Relaxed structures from a DFT study of C on W's site in WO3 (P21/c)

They can include metastable forms and reference structures, such as a clean host or a free molecule. Learned potentials proposed many of the starting structures, and made any amorphous part.

A periodic cell (CO120W39), relaxed in r2SCAN:
160
Lattice="5.0934 -10.3897 7.7434 -10.3788 -5.1948 -7.7494 5.4774 -10.3897 -7.7316" pbc="T T T"
O -4.774 -15.297 -14.019
C -3.541 -15.093 -13.953
O -3.664 -14.718 -11.563
O -1.012 -16.536 -11.549
O -6.507 -11.209 -11.485
W -3.77 -14.177 -9.957
O -5.287 -13.137 -9.991
O 0.025 -18.374 -9.921
O -2.557 -17.985 -9.913
W 1.562 -14.193 -9.933
O 0.048 -13.186 -9.892
O -2.561 -12.784 -9.911
O -2.222 -20.606 -9.377
W -1.064 -16.755 -9.378
O 0.479 -15.776 -9.402
O -2.215 -15.38 -9.369
W -6.345 -11.566 -9.407
W -1.087 -11.611 -9.418
O -4.824 -10.56 -9.43
O -2.22 -10.185 -9.446
W -1.058 -21.996 -9.333
O -4.833 -15.755 -9.34
O -7.526 -10.166 -9.335
O 1.497 -19.163 -7.777
O -3.795 -13.876 -7.799
O 1.56 -13.932 -7.758
O -3.781 -8.752 -7.774
O -1.107 -17.207 -7.678
O -6.365 -12.001 -7.696
O -1.083 -11.967 -7.696
O 4.215 -12.001 -7.677
O -6.419 -6.796 -7.679
O -1.051 -22.377 -7.623
O 1.942 -24.186 -6.58
W 1.422 -19.535 -6.062
O -2.654 -15.724 -6.087
O -0.038 -15.36 -6.073
W 1.459 -14.365 -6.056
W -3.854 -14.334 -6.121
O -2.618 -10.537 -6.062
O 2.798 -10.481 -6.075
W -3.805 -9.172 -6.065
W 1.533 -9.12 -6.058
O -5.383 -4.977 -6.072
O 2.545 -21.004 -6.041
O -0.114 -20.5 -6.019
O 2.651 -15.739 -6.023
O 5.249 -15.378 -6.014
O -5.326 -10.184 -6.018
O 0.042 -10.206 -5.999
O -8.108 -5.529 -5.988
O 3.032 -23.775 -5.743
O 2.975 -18.369 -5.555
O 0.362 -17.934 -5.552
O -2.295 -13.143 -5.593
O -4.909 -12.778 -5.551
O 0.347 -7.582 -5.569
O -2.331 -18.338 -5.544
W 4.135 -16.966 -5.514
W -1.19 -16.948 -5.53
O 3.04 -13.115 -5.499
O 0.406 -12.775 -5.531
O 5.718 -12.759 -5.546
W -6.453 -11.763 -5.533
W -1.118 -11.763 -5.541
W 4.179 -11.748 -5.545
O -7.535 -8.029 -5.537
O -2.329 -7.949 -5.547
O 2.942 -7.926 -5.54
O -4.909 -7.56 -5.535
W -6.423 -6.59 -5.517
W -1.152 -6.556 -5.521
W -1.104 -22.122 -5.416
O 0.335 -22.984 -5.149
O -3.882 -14.641 -3.979
O 3.991 -21.865 -3.87
O 1.401 -19.763 -3.907
O 1.425 -14.61 -3.911
O 6.727 -14.609 -3.88
O 4.177 -11.273 -3.851
O -3.863 -9.398 -3.92
O 1.456 -9.394 -3.906
O -3.882 -4.202 -3.912
O 4.078 -16.561 -3.804
O -1.236 -16.513 -3.821
O -6.507 -11.415 -3.815
O -1.228 -11.382 -3.823
O -1.203 -6.164 -3.809
W -3.917 -14.249 -2.293
W 1.359 -19.369 -2.195
W 6.637 -19.397 -2.186
O -0.169 -18.351 -2.158
O 5.137 -18.365 -2.162
O -2.761 -17.976 -2.186
O 2.522 -17.978 -2.166
W 1.371 -14.172 -2.207
W 6.653 -14.172 -2.178
O -0.164 -13.192 -2.19
O 5.13 -13.161 -2.204
O 2.528 -12.783 -2.218
W -3.947 -8.988 -2.211
W 1.362 -8.991 -2.199
O -0.175 -8.003 -2.181
O -2.768 -7.606 -2.162
W 1.377 -3.806 -2.199
O -0.146 -2.781 -2.172
O -2.737 -2.409 -2.178
O 7.839 -18.019 -2.119
O -5.403 -13.223 -2.073
O -2.782 -12.845 -2.135
O 2.493 -7.588 -2.116
O 5.546 -20.981 -1.755
O 8.16 -20.607 -1.654
O 0.246 -15.765 -1.674
O 5.551 -15.763 -1.661
O 2.865 -15.387 -1.676
W -1.254 -11.587 -1.692
O -5.015 -10.594 -1.704
O 0.267 -10.601 -1.714
O -2.421 -10.211 -1.706
O 2.868 -10.203 -1.679
W -1.244 -6.405 -1.653
O 0.272 -5.391 -1.683
O -2.407 -5.01 -1.683
W -1.255 -16.784 -1.644
W 4.039 -16.773 -1.644
O -4.987 -15.756 -1.633
O -2.456 -15.375 -1.614
W 4.049 -11.582 -1.645
O 6.61 -19.162 -0.036
O 1.324 -13.944 -0.045
O 6.558 -13.894 -0.049
O -1.306 -11.979 0.027
O 1.263 -8.799 -0.031
O 1.321 -3.546 -0.02
O 3.97 -17.187 0.061
O 3.954 -12.031 0.051
O -1.296 -6.805 0.061
O 7.646 -15.721 1.623
O 5.019 -10.17 1.644
O 2.396 -15.758 1.707
O 4.973 -15.335 1.704
W 1.241 -14.363 1.663
W 6.526 -14.366 1.653
O 2.396 -10.575 1.69
O -0.31 -10.197 1.743
W 1.259 -9.175 1.683
O 2.444 -5.389 1.699
W 1.278 -3.963 1.682
W -1.377 -11.759 2.129
O 2.777 -7.993 2.149
O 2.763 -13.149 2.212
O 0.137 -12.791 2.169
O 5.456 -12.737 2.228
W 3.937 -11.767 2.228
O 0.177 -7.587 2.196
O 6.516 -14.598 3.838
O 1.244 -9.384 3.829
O 3.895 -11.313 3.933
W 3.855 -11.599 6.087

A periodic cell (CO120W39, charge +2, atomic moments summing to 1.7 μB), relaxed in r2SCAN:
160
Lattice="5.0934 -10.3897 7.7434 -10.3788 -5.1948 -7.7494 5.4774 -10.3897 -7.7316" pbc="T T T"
C -2.578 -14.467 -12.73
O -3.408 -14.629 -11.71
O -0.938 -16.593 -11.518
O -6.408 -11.302 -11.523
O -5.218 -13.191 -10.013
O 0.036 -18.413 -9.863
O -2.569 -17.985 -9.921
W 1.547 -14.207 -9.921
W -3.718 -14.147 -9.868
O 0.032 -13.19 -9.9
O -2.558 -12.789 -9.917
O -4.811 -15.775 -9.553
W -1.051 -21.982 -9.382
O -2.208 -20.588 -9.442
W -1.047 -16.804 -9.379
O 0.482 -15.792 -9.391
O -2.196 -15.402 -9.414
W -1.012 -11.559 -9.394
W -6.378 -11.545 -9.449
O -4.823 -10.589 -9.438
O -7.519 -10.162 -9.392
O -2.207 -10.198 -9.441
O -3.783 -13.956 -7.884
O 1.555 -19.216 -7.753
O -3.728 -8.761 -7.78
O -1.095 -22.381 -7.673
O -1.129 -17.227 -7.674
O 1.513 -13.974 -7.743
O -6.394 -12.004 -7.742
O -1.083 -11.979 -7.691
O 4.212 -11.934 -7.665
O -6.51 -6.709 -7.659
O 0.29 -24.981 -7.082
O -2.713 -15.777 -6.099
O -0.156 -15.389 -6.095
W 1.377 -14.46 -6.06
W -3.83 -14.375 -6.139
O 2.778 -10.537 -6.093
O -5.327 -10.145 -6.064
W -3.745 -9.136 -6.067
W 1.503 -9.115 -6.066
O 2.559 -21.074 -5.973
O -0.099 -20.536 -6.034
W 1.459 -19.598 -6.045
O 2.551 -15.837 -6.042
O 5.197 -15.354 -6.026
O -2.62 -10.546 -6.038
O 0.041 -10.237 -6.014
O -5.324 -4.987 -6.044
O -7.898 -5.113 -5.737
O 0.374 -17.971 -5.558
O -2.313 -13.163 -5.64
O -4.915 -12.752 -5.635
O 5.645 -12.674 -5.638
W -6.366 -11.658 -5.585
O 2.951 -7.975 -5.551
O -7.647 -7.886 -5.581
O -4.931 -7.58 -5.588
O 0.351 -7.598 -5.575
W -1.089 -22.167 -5.484
O -2.329 -18.388 -5.549
O 2.989 -18.417 -5.54
W -1.166 -17.018 -5.529
W 4.122 -16.988 -5.523
O 0.387 -12.82 -5.524
W 3.985 -11.904 -5.546
W -1.116 -11.788 -5.524
O -2.32 -7.945 -5.546
W -6.419 -6.564 -5.51
W -1.137 -6.527 -5.53
O 0.346 -23.084 -5.371
O 2.972 -13.321 -5.427
O 3.038 -23.741 -5.21
O -3.877 -14.581 -4.043
O 1.377 -19.773 -3.9
O 1.347 -14.668 -3.903
O 6.695 -14.561 -3.924
O -6.459 -11.373 -3.861
O 4.064 -11.347 -3.878
O -3.874 -9.395 -3.923
O 1.432 -9.432 -3.911
O -3.855 -4.193 -3.9
O 4.14 -21.717 -3.795
O -1.231 -16.568 -3.83
O 4.055 -16.559 -3.822
O -1.226 -11.426 -3.81
O -1.191 -6.16 -3.82
W -3.946 -14.234 -2.34
W 1.345 -19.375 -2.189
W 6.655 -19.36 -2.212
O 5.125 -18.383 -2.184
O -2.793 -17.98 -2.188
O 2.514 -17.992 -2.18
O 7.813 -17.971 -2.186
W 1.346 -14.205 -2.204
W 6.646 -14.18 -2.208
O -5.456 -13.231 -2.164
O -0.187 -13.211 -2.155
O 5.112 -13.188 -2.208
O 2.511 -12.813 -2.219
W -3.914 -9.008 -2.208
W 1.354 -9.01 -2.208
O -0.169 -8.008 -2.186
O -2.76 -7.613 -2.174
O 2.515 -7.619 -2.169
W 1.329 -3.791 -2.216
O -0.198 -2.804 -2.187
O -0.186 -18.372 -2.108
O -2.815 -12.838 -2.126
O -2.769 -2.394 -2.128
O -4.998 -15.804 -1.782
O 5.606 -20.97 -1.666
O 8.186 -20.559 -1.675
W 4.035 -16.782 -1.659
O 0.233 -15.788 -1.658
O 5.557 -15.781 -1.698
O -2.461 -15.373 -1.717
O 2.857 -15.403 -1.679
W 4.041 -11.6 -1.702
O -4.997 -10.619 -1.707
O 0.248 -10.614 -1.655
O -2.416 -10.232 -1.698
O 2.861 -10.218 -1.695
O 0.281 -5.408 -1.686
O -2.4 -5.009 -1.682
W -1.288 -16.78 -1.641
W -1.258 -11.624 -1.626
W -1.241 -6.407 -1.649
O 1.325 -13.959 -0.052
O 6.573 -13.929 -0.062
O 1.284 -3.563 -0.054
O 6.624 -19.14 -0.035
O 3.985 -17.2 0.047
O 4.018 -11.981 0.011
O 1.298 -8.755 -0.039
O -1.359 -12.036 0.093
O -1.301 -6.816 0.059
O -4.208 -14.055 0.153
O 7.647 -15.759 1.633
W 6.546 -14.383 1.639
O 2.422 -15.768 1.696
O 4.976 -15.342 1.689
W 1.272 -14.361 1.656
O 2.408 -10.567 1.65
O 5.005 -10.135 1.651
W 1.401 -9.076 1.679
O 2.431 -5.321 1.693
W 1.229 -3.943 1.657
O -0.269 -10.17 1.753
O 2.796 -7.945 2.126
O 2.785 -13.159 2.159
O 0.163 -12.777 2.173
O 5.468 -12.732 2.194
W 3.95 -11.77 2.2
W -1.24 -11.624 2.207
O 0.171 -7.579 2.196
O 6.484 -14.598 3.823
O 1.253 -9.398 3.814
O 3.85 -11.349 3.905
W 3.823 -11.591 6.068

A periodic cell (CO120W39, charge -1, atomic moments summing to 0.9 μB), relaxed in r2SCAN:
160
Lattice="5.0934 -10.3897 7.7434 -10.3788 -5.1948 -7.7494 5.4774 -10.3897 -7.7316" pbc="T T T"
C -3.724 -15.228 -14.398
O -4.908 -15.445 -14.006
O -1.063 -16.512 -11.592
O -3.698 -14.768 -11.564
O -6.34 -11.308 -11.515
W -3.735 -14.206 -9.964
O -2.548 -12.799 -9.958
O 0.02 -18.403 -9.939
O -2.575 -17.998 -9.935
W 1.542 -14.234 -9.949
O -5.276 -13.185 -9.94
O 0.041 -13.213 -9.891
W -1.072 -22.008 -9.362
O -2.229 -20.607 -9.427
W -1.074 -16.802 -9.399
O 0.47 -15.821 -9.424
O -2.208 -15.403 -9.375
W -6.324 -11.608 -9.416
W -1.067 -11.614 -9.42
O -4.809 -10.587 -9.401
O -7.515 -10.21 -9.415
O -2.218 -10.196 -9.407
O -4.828 -15.79 -9.343
O 1.523 -19.177 -7.778
O 1.547 -13.973 -7.771
O -3.76 -13.925 -7.767
O -3.768 -8.738 -7.767
O -1.117 -17.24 -7.696
O 4.145 -12.064 -7.695
O -6.393 -12.004 -7.696
O -1.105 -12.014 -7.699
O -6.397 -6.832 -7.7
O -1.136 -22.378 -7.649
O -8.168 -5.429 -6.261
W 1.46 -19.576 -6.065
O -0.061 -15.393 -6.088
O 5.234 -15.394 -6.051
W -3.829 -14.356 -6.081
W 1.448 -14.404 -6.07
O -2.626 -10.557 -6.069
O 2.741 -10.519 -6.061
W -3.799 -9.191 -6.066
W 1.502 -9.115 -6.053
O 2.59 -20.996 -6.015
O -0.09 -20.532 -6.039
O -2.653 -15.758 -6.037
O 2.634 -15.774 -6.028
O -5.327 -10.173 -6.039
O 0.016 -10.219 -6.022
O -2.317 -18.377 -5.556
O 0.38 -17.966 -5.561
O -2.29 -13.163 -5.56
O -4.888 -12.767 -5.559
O 5.645 -12.805 -5.573
O -7.628 -7.925 -5.584
O 0.306 -7.596 -5.581
W -6.42 -6.558 -5.562
W -1.069 -22.177 -5.48
O 2.993 -18.381 -5.544
W -1.167 -16.991 -5.537
W 4.156 -16.985 -5.52
O 2.985 -13.169 -5.49
O 0.398 -12.801 -5.543
W -6.435 -11.783 -5.52
W -1.112 -11.78 -5.527
W 4.111 -11.789 -5.545
O -2.362 -7.949 -5.519
O 2.925 -7.95 -5.518
O -4.955 -7.564 -5.514
W -1.193 -6.54 -5.526
O 3.105 -23.643 -5.39
O 0.355 -23.112 -5.434
O 1.417 -19.808 -3.903
O -3.884 -14.588 -3.894
O 1.389 -14.637 -3.919
O 6.7 -14.611 -3.904
O -3.869 -9.438 -3.916
O 1.418 -9.423 -3.901
O -3.911 -4.243 -3.927
O 4.126 -21.718 -3.778
O -1.2 -16.57 -3.827
O 4.096 -16.57 -3.811
O -6.459 -11.404 -3.799
O -1.214 -11.401 -3.811
O 4.138 -11.323 -3.849
O -1.208 -6.158 -3.812
W 1.374 -19.408 -2.195
W 6.64 -19.421 -2.194
O -0.167 -18.408 -2.177
O 5.129 -18.394 -2.157
O -2.765 -18.014 -2.205
O 2.519 -17.996 -2.187
O 7.824 -18.026 -2.157
W -3.93 -14.263 -2.183
W 1.365 -14.195 -2.214
W 6.639 -14.201 -2.195
O -0.177 -13.214 -2.168
O 5.113 -13.193 -2.201
O 2.516 -12.806 -2.232
W -3.939 -9.021 -2.207
W 1.363 -9.004 -2.192
O -0.183 -8.023 -2.18
O -2.772 -7.631 -2.18
O 2.504 -7.605 -2.177
W 1.376 -3.837 -2.218
O -0.168 -2.846 -2.179
O -2.763 -2.448 -2.214
O -2.789 -12.862 -2.054
O -5.436 -13.249 -2.034
O 5.568 -20.989 -1.662
O 8.163 -20.628 -1.674
W -1.226 -16.828 -1.673
W 4.034 -16.8 -1.657
O -5.008 -15.86 -1.696
O 0.274 -15.807 -1.683
O 5.554 -15.792 -1.671
O -2.413 -15.44 -1.685
O 2.873 -15.401 -1.701
W 4.053 -11.6 -1.656
O -5.022 -10.613 -1.672
O 0.264 -10.612 -1.666
O -2.424 -10.239 -1.69
O 2.87 -10.223 -1.703
W -1.244 -6.428 -1.656
O 0.275 -5.429 -1.682
O -2.414 -5.036 -1.691
W -1.247 -11.617 -1.625
O 1.327 -13.961 -0.065
O 6.573 -13.935 -0.062
O 1.353 -8.761 -0.06
O 1.324 -3.581 -0.051
O 6.629 -19.144 -0.026
O 3.947 -12.043 0.041
O 3.944 -17.201 0.051
O -1.304 -12.008 0.086
O -1.305 -6.833 0.056
O -3.952 -14.297 0.18
O 7.651 -15.751 1.649
O -0.329 -15.341 1.646
W 6.531 -14.389 1.647
O -0.246 -10.14 1.65
W 1.249 -9.201 1.648
O 2.368 -15.77 1.714
O 4.969 -15.353 1.687
W 1.224 -14.322 1.653
O 2.439 -10.581 1.692
O 5.041 -10.182 1.688
O 2.458 -5.353 1.721
W 1.265 -3.974 1.659
O 2.801 -13.203 2.182
O 0.248 -12.75 2.158
O 5.472 -12.751 2.194
W -1.413 -11.855 2.249
W 3.938 -11.785 2.211
O 2.806 -7.971 2.204
O 0.211 -7.573 2.189
O 6.497 -14.626 3.815
O 1.227 -9.416 3.827
O 3.873 -11.377 3.923
W 3.826 -11.654 6.067

A periodic cell (CO120W39, charge +1, atomic moments summing to 0.8 μB), relaxed in r2SCAN:
160
Lattice="5.0934 -10.3897 7.7434 -10.3788 -5.1948 -7.7494 5.4774 -10.3897 -7.7316" pbc="T T T"
C -2.603 -14.457 -12.696
O -3.395 -14.575 -11.653
O -0.952 -16.623 -11.511
O -6.382 -11.36 -11.54
O -5.23 -13.202 -9.969
O 0.028 -18.423 -9.86
O -2.584 -17.977 -9.904
W 1.551 -14.18 -9.922
O 0.016 -13.192 -9.902
W -3.721 -14.137 -9.772
O -2.571 -12.765 -9.85
O -4.808 -15.791 -9.576
W -6.379 -11.544 -9.463
O -4.816 -10.594 -9.455
W -1.068 -21.967 -9.4
O -2.214 -20.568 -9.439
W -1.037 -16.798 -9.378
O 0.49 -15.801 -9.404
O -2.18 -15.397 -9.393
W -1.02 -11.55 -9.387
O -7.514 -10.156 -9.42
O -2.195 -10.176 -9.422
O 1.531 -19.228 -7.758
O -3.797 -14.005 -7.825
O -3.749 -8.769 -7.781
O -1.096 -22.376 -7.695
O -1.111 -17.227 -7.669
O 1.487 -13.982 -7.742
O -6.393 -11.987 -7.748
O -1.062 -11.961 -7.678
O 4.214 -11.967 -7.67
O -6.524 -6.681 -7.66
O 0.123 -25.148 -7.378
O -2.724 -15.809 -6.069
O -0.169 -15.385 -6.072
W 1.368 -14.455 -6.054
O 2.713 -10.561 -6.13
O -5.353 -10.137 -6.055
W -3.757 -9.128 -6.065
W 1.5 -9.133 -6.083
O 2.548 -21.086 -5.989
O -0.105 -20.548 -6.022
W 1.46 -19.612 -6.046
O 2.533 -15.841 -6.043
O 5.174 -15.353 -6.006
W -3.834 -14.408 -6.02
O -2.655 -10.558 -6.035
O -0.002 -10.21 -6.006
O -5.353 -4.973 -6.015
O -7.937 -5.128 -5.681
O -2.327 -18.411 -5.571
O 2.986 -18.425 -5.572
O 0.377 -17.983 -5.557
O -2.305 -13.165 -5.646
O -4.928 -12.746 -5.613
O 5.64 -12.69 -5.616
W 3.998 -11.902 -5.587
W -6.372 -11.662 -5.597
O -2.324 -7.956 -5.567
O 2.944 -7.994 -5.586
O -7.659 -7.899 -5.606
O -4.953 -7.571 -5.604
O 0.344 -7.591 -5.568
W -1.07 -22.205 -5.516
W -1.161 -17.034 -5.535
W 4.116 -16.986 -5.532
O 2.978 -13.316 -5.456
O 0.388 -12.806 -5.518
W -1.124 -11.778 -5.524
W -6.449 -6.556 -5.512
W -1.132 -6.53 -5.535
O 0.35 -23.136 -5.441
O 3.041 -23.748 -5.229
O -3.866 -14.574 -4.014
O 1.4 -19.771 -3.901
O 1.349 -14.659 -3.906
O 6.716 -14.561 -3.934
O -6.512 -11.35 -3.879
O 4.04 -11.324 -3.919
O -3.871 -9.38 -3.922
O 1.432 -9.418 -3.922
O -3.84 -4.176 -3.904
O 4.109 -21.718 -3.786
O -1.234 -16.603 -3.832
O 4.026 -16.576 -3.826
O -1.237 -11.417 -3.808
O -1.219 -6.166 -3.823
W -3.971 -14.167 -2.255
O -5.497 -13.189 -2.262
W 1.335 -19.37 -2.188
W 6.643 -19.359 -2.215
O 5.106 -18.389 -2.198
O -2.813 -17.974 -2.171
O 2.501 -17.979 -2.158
O 7.785 -17.955 -2.174
W 1.337 -14.206 -2.202
W 6.635 -14.171 -2.219
O -0.195 -13.207 -2.159
O 5.098 -13.19 -2.245
O 2.498 -12.806 -2.221
W -3.918 -9.008 -2.202
W 1.342 -9.001 -2.219
O -0.187 -8.01 -2.201
O -2.777 -7.596 -2.157
O 2.499 -7.607 -2.162
W 1.31 -3.785 -2.222
O -0.227 -2.825 -2.197
O -0.191 -18.381 -2.116
O -2.819 -12.786 -2.095
O -2.792 -2.38 -2.109
O -4.988 -15.863 -1.945
O -2.428 -15.353 -1.755
O 5.611 -20.975 -1.685
O 8.186 -20.547 -1.687
W 4.028 -16.782 -1.666
O 0.245 -15.8 -1.678
O 5.555 -15.786 -1.731
O 2.863 -15.388 -1.683
W 4.033 -11.589 -1.729
O -4.999 -10.621 -1.725
O 0.267 -10.611 -1.674
O -2.398 -10.204 -1.686
O 2.867 -10.201 -1.711
W -1.252 -6.399 -1.658
O 0.286 -5.422 -1.712
O -2.394 -4.992 -1.678
W -1.304 -16.759 -1.648
W -1.251 -11.611 -1.624
O 6.587 -19.139 -0.051
O -4.28 -14.238 -0.146
O 1.292 -13.976 -0.054
O 6.541 -13.949 -0.07
O 1.249 -3.574 -0.061
O 3.997 -17.185 0.044
O 4.021 -11.967 -0.014
O 1.27 -8.762 -0.048
O -1.329 -12.017 0.095
O -1.293 -6.801 0.055
O 7.627 -15.779 1.625
W 6.544 -14.393 1.637
O 2.381 -10.583 1.631
O 2.393 -15.794 1.683
O 4.955 -15.337 1.709
W 1.264 -14.379 1.657
O 4.977 -10.137 1.691
W 1.381 -9.087 1.67
O 2.402 -5.34 1.658
W 1.225 -3.957 1.652
O -0.289 -10.17 1.775
O 2.778 -13.183 2.106
O 2.783 -7.955 2.097
O 0.164 -12.772 2.194
O 5.455 -12.736 2.182
W 3.932 -11.782 2.181
W -1.253 -11.644 2.22
O 0.16 -7.581 2.194
O 6.483 -14.584 3.812
O 1.258 -9.385 3.809
O 3.781 -11.395 3.886
W 3.844 -11.559 6.064

A periodic cell (CO48W15, charge -2), relaxed in r2SCAN:
64
Lattice="0 -10.3897 0 10.5708 0 0.0118 5.0934 -5.1948 7.7434" pbc="T T T"
O 9.223 -6.806 0.022
O 6.684 -3.497 0.02
O 9.272 -1.605 0.031
O 0.947 -8.742 0.086
O 4 -6.843 0.087
O 4.038 -1.641 0.08
C 10.837 -8.867 1.153
O 10.313 -9.97 1.55
O 2.411 -10.67 1.687
O 7.776 -10.542 1.698
O 5.077 -10.185 1.723
W 6.582 -9.149 1.679
O 2.493 -5.409 1.693
O 5.135 -4.959 1.687
O 10.437 -5.017 1.728
W 1.38 -3.967 1.681
W 6.472 -3.8 1.745
O 7.818 -5.342 1.813
O 10.668 -7.794 1.926
O 10.867 -2.307 2.108
W 9.322 -11.709 2.187
W 3.756 -11.59 2.191
O 8.079 -7.974 2.216
O 5.556 -7.573 2.174
W 3.92 -6.673 2.245
W 9.162 -6.494 2.186
O 2.882 -2.858 2.234
O 8.225 -2.726 2.231
O 5.573 -2.334 2.239
O 2.905 -8.033 2.352
O 9.281 -11.336 3.921
O 6.539 -9.426 3.851
O 9.293 -6.215 3.927
O 6.57 -4.194 3.927
O 11.809 -4.215 3.851
O 3.838 -11.302 3.962
O 11.782 -9.571 3.98
O 3.962 -6.133 3.954
O 12.903 -7.569 5.529
O 4.89 -13.228 5.551
O 10.191 -13.227 5.58
O 12.858 -12.754 5.56
W 6.496 -9.006 5.556
W 11.765 -9.027 5.589
O 4.94 -8.051 5.598
O 10.194 -8.025 5.618
O 7.618 -7.585 5.562
W 6.433 -3.832 5.638
W 11.767 -3.799 5.562
O 7.584 -12.81 5.696
W 14.408 -6.427 6.047
W 9.169 -11.626 6.123
W 14.444 -11.578 6.052
O 5.413 -10.621 6.078
O 8.005 -10.22 6.051
O 13.302 -10.162 6.126
W 9.181 -6.427 6.112
O 5.39 -5.451 6.052
O 10.687 -5.407 6.083
O 7.986 -5.03 6.126
O 13.283 -4.977 6.059
O 10.671 -10.617 6.183
O 11.712 -13.963 7.695
O 6.503 -8.788 7.7

A periodic cell (CO48W15, charge -2), relaxed in r2SCAN:
64
Lattice="0 -10.3897 0 10.5708 0 0.0118 5.0934 -5.1948 7.7434" pbc="T T T"
O 1.29 -9.12 0.036
O 6.574 -3.46 0.038
O 4.007 -1.594 0.03
O 3.923 -6.825 0.084
O 9.297 -6.791 0.083
C 1.159 -10.033 0.977
O 10.539 -10.262 1.433
O 2.175 -10.624 1.451
W 1.242 -3.922 1.648
O 7.778 -10.473 1.661
O 5.002 -10.121 1.712
W 6.53 -9.035 1.669
O 2.366 -5.39 1.694
O 7.664 -5.306 1.708
O 10.289 -4.957 1.728
O 4.987 -4.895 1.716
W 6.506 -3.967 1.732
O 8.054 -7.96 2.142
O 5.495 -7.507 2.149
O 2.745 -2.761 2.108
O 10.713 -2.397 2.147
W 3.879 -11.674 2.159
W 9.195 -11.689 2.18
W 3.806 -6.624 2.237
W 9.331 -6.594 2.239
O 2.896 -8.059 2.35
O 10.758 -7.524 2.328
O 8.043 -2.67 2.277
O 5.354 -2.286 2.273
O 6.515 -9.395 3.804
O 11.8 -4.174 3.834
O 3.719 -11.294 3.88
O 9.223 -11.268 3.896
O 3.848 -6.107 3.943
O 6.476 -4.171 3.936
O 11.759 -9.631 4
O 9.114 -6.157 3.959
O 10.154 -13.194 5.543
W 6.419 -8.994 5.517
O 4.869 -8.046 5.522
O 12.843 -7.586 5.504
W 11.711 -3.787 5.544
O 4.862 -13.223 5.644
O 12.84 -12.751 5.592
W 11.72 -9.036 5.589
O 10.145 -8.041 5.561
O 7.554 -7.595 5.584
O 7.54 -12.797 5.684
W 6.421 -3.84 5.675
O 5.347 -10.62 5.988
O 7.936 -10.212 6.046
W 9.151 -6.427 6.036
W 14.337 -6.424 6.04
O 5.322 -5.482 6.029
O 10.658 -5.395 6.027
O 7.969 -5.044 6.032
W 9.105 -11.601 6.124
W 14.395 -11.605 6.109
O 13.22 -4.976 6.077
O 10.611 -10.61 6.205
O 13.243 -10.19 6.18
O 11.632 -13.921 7.677
O 6.354 -8.789 7.66
O 14.28 -6.864 7.753

A periodic cell (CO48W15, charge -2), relaxed in r2SCAN:
64
Lattice="0 -10.3897 0 10.5708 0 0.0118 5.0934 -5.1948 7.7434" pbc="T T T"
O 3.971 -6.836 0.005
O 3.963 -1.681 0.042
O 9.243 -1.672 0.047
O 1.295 -8.289 0.151
C 1.369 -7.886 1.317
O 2.414 -5.367 1.615
W 1.256 -3.953 1.64
O 2.359 -10.676 1.656
O 7.643 -10.687 1.703
O 5.032 -10.276 1.687
O 10.204 -10.159 1.667
W 6.545 -9.248 1.673
O 7.708 -5.466 1.743
O 5.059 -5.091 1.735
O 10.305 -4.991 1.679
W 6.601 -3.722 1.753
O 2.503 -7.849 1.994
O 10.876 -7.498 2.025
W 9.117 -6.529 2.139
W 3.676 -11.633 2.169
W 9.389 -11.566 2.183
O 8.066 -8.066 2.156
O 5.316 -7.736 2.185
W 3.987 -6.482 2.154
O 2.78 -2.874 2.218
O 8.108 -2.863 2.201
O 5.433 -2.461 2.203
O 10.782 -2.398 2.188
O 6.499 -9.455 3.829
O 11.774 -4.283 3.84
O 3.789 -11.334 3.943
O 11.789 -9.529 3.938
O 3.867 -6.192 3.899
O 9.18 -6.236 3.887
O 6.506 -4.289 3.895
O 9.217 -11.314 3.954
O 7.589 -12.815 5.54
O 12.855 -12.814 5.547
W 6.448 -9.024 5.536
O 4.902 -8.024 5.542
O 7.569 -7.601 5.524
W 11.729 -3.839 5.538
O 4.909 -13.238 5.569
O 10.188 -13.233 5.557
W 11.753 -9.035 5.561
O 10.16 -8.036 5.583
O 12.879 -7.59 5.554
W 6.466 -3.837 5.578
W 9.141 -11.608 6.038
W 14.411 -11.622 6.033
O 5.356 -10.614 6.045
O 10.642 -10.61 6.138
O 7.945 -10.212 6.051
O 13.247 -10.212 6.118
W 9.138 -6.47 6.078
W 14.402 -6.44 6.088
O 5.333 -5.392 6.14
O 10.621 -5.427 6.064
O 7.932 -5.042 6.113
O 13.229 -5.033 6.064
O 11.676 -14.015 7.702
O 6.385 -8.747 7.662
O 11.7 -8.738 7.748
O 14.326 -12.035 7.751
